Relaxed structures: MgZrSe2

In MgZrSe2, every Se atom was replaced by S or Te. Each began in the structure of MgZrSe2, and the atoms and the lattice relaxed within its symmetry.

MgZrSe2 (P63/mmc), relaxed in PBEsol (Quantum ESPRESSO):
{"group": "P6_3/mmc", "cell": {"a": 3.712, "c": 13.269}, "sites": [["Mg", "2a", 0, 0, 0], ["Se", "4f", "1/3", "2/3", 0.1218], ["Zr", "2b", 0, 0, 0.25]]}

MgZrSe2 (P63/mmc), relaxed in LDA (GPAW):
{"group": "P6_3/mmc", "cell": {"a": 3.679, "c": 13.125}, "sites": [["Mg", "2a", 0, 0, 0], ["Se", "4f", "1/3", "2/3", 0.1216], ["Zr", "2b", 0, 0, 0.25]]}

MgZrSe2 (P63/mmc), relaxed in SOGGA11 (VASP):
{"group": "P6_3/mmc", "cell": {"a": 3.73, "c": 13.448}, "sites": [["Mg", "2a", 0, 0, 0], ["Se", "4f", "1/3", "2/3", 0.1227], ["Zr", "2b", 0, 0, 0.25]]}

MgZrSe2 (P63/mmc), relaxed in SCAN (VASP):
{"group": "P6_3/mmc", "cell": {"a": 3.732, "c": 13.354}, "sites": [["Mg", "2a", 0, 0, 0], ["Se", "4f", "1/3", "2/3", 0.12], ["Zr", "2b", 0, 0, 0.25]]}

MgZrSe2 (P63/mmc), relaxed in r2SCANh (VASP):
{"group": "P6_3/mmc", "cell": {"a": 3.724, "c": 13.374}, "sites": [["Mg", "2a", 0, 0, 0], ["Se", "4f", "1/3", "2/3", 0.1201], ["Zr", "2b", 0, 0, 0.25]]}

MgZrSe2 (P63/mmc), relaxed in HSE06 (VASP):
{"group": "P6_3/mmc", "cell": {"a": 3.719, "c": 13.338}, "sites": [["Mg", "2a", 0, 0, 0], ["Se", "4f", "1/3", "2/3", 0.1208], ["Zr", "2b", 0, 0, 0.25]]}

MgZrSe2 (P63/mmc), relaxed in vdW-DF2 (SIESTA):
{"group": "P6_3/mmc", "cell": {"a": 3.872, "c": 13.786}, "sites": [["Mg", "2a", 0, 0, 0], ["Se", "4f", "1/3", "2/3", 0.1187], ["Zr", "2b", 0, 0, 0.25]]}

MgZrS2 (P63/mmc), relaxed in PBEsol (Quantum ESPRESSO):
{"group": "P6_3/mmc", "cell": {"a": 3.537, "c": 12.743}, "sites": [["Mg", "2a", 0, 0, 0], ["S", "4f", "1/3", "2/3", 0.1215], ["Zr", "2b", 0, 0, 0.25]]}

MgZrS2 (P63/mmc), relaxed in LDA (GPAW):
{"group": "P6_3/mmc", "cell": {"a": 3.508, "c": 12.611}, "sites": [["Mg", "2a", 0, 0, 0], ["S", "4f", "1/3", "2/3", 0.1213], ["Zr", "2b", 0, 0, 0.25]]}

MgZrS2 (P63/mmc), relaxed in SOGGA11 (VASP):
{"group": "P6_3/mmc", "cell": {"a": 3.555, "c": 12.886}, "sites": [["Mg", "2a", 0, 0, 0], ["S", "4f", "1/3", "2/3", 0.1225], ["Zr", "2b", 0, 0, 0.25]]}

MgZrS2 (P63/mmc), relaxed in SCAN (VASP):
{"group": "P6_3/mmc", "cell": {"a": 3.557, "c": 12.832}, "sites": [["Mg", "2a", 0, 0, 0], ["S", "4f", "1/3", "2/3", 0.1196], ["Zr", "2b", 0, 0, 0.25]]}

MgZrS2 (P63/mmc), relaxed in HSE06 (VASP):
{"group": "P6_3/mmc", "cell": {"a": 3.546, "c": 12.811}, "sites": [["Mg", "2a", 0, 0, 0], ["S", "4f", "1/3", "2/3", 0.1204], ["Zr", "2b", 0, 0, 0.25]]}

MgZrS2 (P63/mmc), relaxed in vdW-DF2 (SIESTA):
{"group": "P6_3/mmc", "cell": {"a": 3.668, "c": 13.178}, "sites": [["Mg", "2a", 0, 0, 0], ["S", "4f", "1/3", "2/3", 0.1187], ["Zr", "2b", 0, 0, 0.25]]}

MgZrTe2 (P63/mmc), relaxed in PBEsol (Quantum ESPRESSO):
{"group": "P6_3/mmc", "cell": {"a": 4.032, "c": 14.022}, "sites": [["Mg", "2a", 0, 0, 0], ["Te", "4f", "1/3", "2/3", 0.1235], ["Zr", "2b", 0, 0, 0.25]]}

MgZrTe2 (P63/mmc), relaxed in LDA (GPAW):
{"group": "P6_3/mmc", "cell": {"a": 3.983, "c": 13.89}, "sites": [["Mg", "2a", 0, 0, 0], ["Te", "4f", "1/3", "2/3", 0.1233], ["Zr", "2b", 0, 0, 0.25]]}

MgZrTe2 (P63/mmc), relaxed in SOGGA11 (VASP):
{"group": "P6_3/mmc", "cell": {"a": 4.039, "c": 14.321}, "sites": [["Mg", "2a", 0, 0, 0], ["Te", "4f", "1/3", "2/3", 0.1242], ["Zr", "2b", 0, 0, 0.25]]}

MgZrTe2 (P63/mmc), relaxed in SCAN (VASP):
{"group": "P6_3/mmc", "cell": {"a": 4.061, "c": 14.079}, "sites": [["Mg", "2a", 0, 0, 0], ["Te", "4f", "1/3", "2/3", 0.1226], ["Zr", "2b", 0, 0, 0.25]]}

MgZrTe2 (P63/mmc), relaxed in r2SCANh (VASP):
{"group": "P6_3/mmc", "cell": {"a": 4.048, "c": 14.153}, "sites": [["Mg", "2a", 0, 0, 0], ["Te", "4f", "1/3", "2/3", 0.1224], ["Zr", "2b", 0, 0, 0.25]]}

MgZrTe2 (P63/mmc), relaxed in vdW-DF2 (SIESTA):
{"group": "P6_3/mmc", "cell": {"a": 4.239, "c": 14.538}, "sites": [["Mg", "2a", 0, 0, 0], ["Te", "4f", "1/3", "2/3", 0.1218], ["Zr", "2b", 0, 0, 0.25]]}

MgZrS2 (P63/mmc), held on the lattice of MgZrSe2, relaxed in r2SCAN (VASP):
{"group": "P6_3/mmc", "cell": {"a": 3.736, "c": 13.386}, "sites": [["Mg", "2a", 0, 0, 0], ["S", "4f", "1/3", "2/3", 0.1224], ["Zr", "2b", 0, 0, 0.25]]}

MgZrS2 (P63/mmc), held on the lattice of MgZrSe2, relaxed in PBEsol (Quantum ESPRESSO):
{"group": "P6_3/mmc", "cell": {"a": 3.712, "c": 13.269}, "sites": [["Mg", "2a", 0, 0, 0], ["S", "4f", "1/3", "2/3", 0.1251], ["Zr", "2b", 0, 0, 0.25]]}

MgZrS2 (P63/mmc), held on the lattice of MgZrSe2, relaxed in LDA (GPAW):
{"group": "P6_3/mmc", "cell": {"a": 3.679, "c": 13.126}, "sites": [["Mg", "2a", 0, 0, 0], ["S", "4f", "1/3", "2/3", 0.125], ["Zr", "2b", 0, 0, 0.25]]}

MgZrS2 (P63/mmc), held on the lattice of MgZrSe2, relaxed in SOGGA11 (VASP):
{"group": "P6_3/mmc", "cell": {"a": 3.73, "c": 13.449}, "sites": [["Mg", "2a", 0, 0, 0], ["S", "4f", "1/3", "2/3", 0.1262], ["Zr", "2b", 0, 0, 0.25]]}

MgZrS2 (P63/mmc), held on the lattice of MgZrSe2, relaxed in SCAN (VASP):
{"group": "P6_3/mmc", "cell": {"a": 3.732, "c": 13.354}, "sites": [["Mg", "2a", 0, 0, 0], ["S", "4f", "1/3", "2/3", 0.1222], ["Zr", "2b", 0, 0, 0.25]]}

MgZrS2 (P63/mmc), held on the lattice of MgZrSe2, relaxed in HSE06 (VASP):
{"group": "P6_3/mmc", "cell": {"a": 3.719, "c": 13.338}, "sites": [["Mg", "2a", 0, 0, 0], ["S", "4f", "1/3", "2/3", 0.1233], ["Zr", "2b", 0, 0, 0.25]]}

MgZrS2 (P63/mmc), held on the lattice of MgZrSe2, relaxed in vdW-DF2 (SIESTA):
{"group": "P6_3/mmc", "cell": {"a": 3.871, "c": 13.787}, "sites": [["Mg", "2a", 0, 0, 0], ["S", "4f", "1/3", "2/3", 0.1221], ["Zr", "2b", 0, 0, 0.25]]}
